Computed properties of W3Mo2Si10 (I4/mmm)

The starting structure is that of WSi2 (I4/mmm), with 2/5 of the W replaced by Mo in one ordered arrangement.

Structure relaxed by r2SCAN in our DFT code. Relaxed separately: PBEsol (our DFT code), the machine-learned potential PET-MAD-S 1.6 and the hybrid HSE06 (our DFT code).

Computing times, on virtual CPUs of a shared AMD EPYC server
Method | k-points | One run
r2SCAN (our DFT code) | 10×10×10 | 1.8 min on 2 CPUs
r2SCAN (VASP) | 10×10×10 | not given
PBEsol (our DFT code) | 10×10×10 | 84 s on 1 CPU
rMGGAC (VASP) | 10×10×10 | not given
r2SCAN+SOC (our DFT code) | 10×10×10 | 63 s on 6 CPUs
HSE06 (our DFT code) | 10×10×10 | 46 s on 16 CPUs
PET-MAD-S 1.6 | n/a | under 1 s on 1 CPU
One run is the wall time to compute the 15-atom cell from scratch, at fixed geometry with those k-points, plus any analysis of its bands, orbitals and charges, which differs between methods.

HSE06 tends to make a metal's bands too wide and its moments too large, so a GGA is often nearer to measurement. The density of states is a broadened average over interpolated bands, and can be 20% or more from the value at the Fermi level itself.

data_W3Mo2Si10
_symmetry_space_group_name_H-M 'I4/mmm'
_symmetry_Int_Tables_number 139
_cell_length_a 3.208
_cell_length_b 3.208
_cell_length_c 39.042
_cell_angle_alpha 90
_cell_angle_beta 90
_cell_angle_gamma 90
loop_
_atom_site_label
_atom_site_fract_x
_atom_site_fract_y
_atom_site_fract_z
Si1 0 0 0.267
Si2 0 0 0.3331
Si3 0 0 0.1329
Si4 0 0 0.0671
Si5 0 0 0.467
Mo1 0 0 0.4
W1 0 0 0.2
W2 0 0 0

Formation energy (eV/atom): r2SCAN gives −0.377, PBEsol gives −0.512, PET-MAD-S 1.6 gives −0.375, HSE06 gives −0.445
Bulk modulus (GPa): PBEsol gives 227, PET-MAD-S 1.6 gives 198
Density of states within 0.4 eV of E_F (states/eV per atom): r2SCAN gives 0.10, PBEsol gives 0.13, HSE06 gives 0.06
Shear modulus (GPa): PBEsol gives 197, PET-MAD-S 1.6 gives 178

At 0 K, PBEsol finds no imaginary vibration at the zone centre.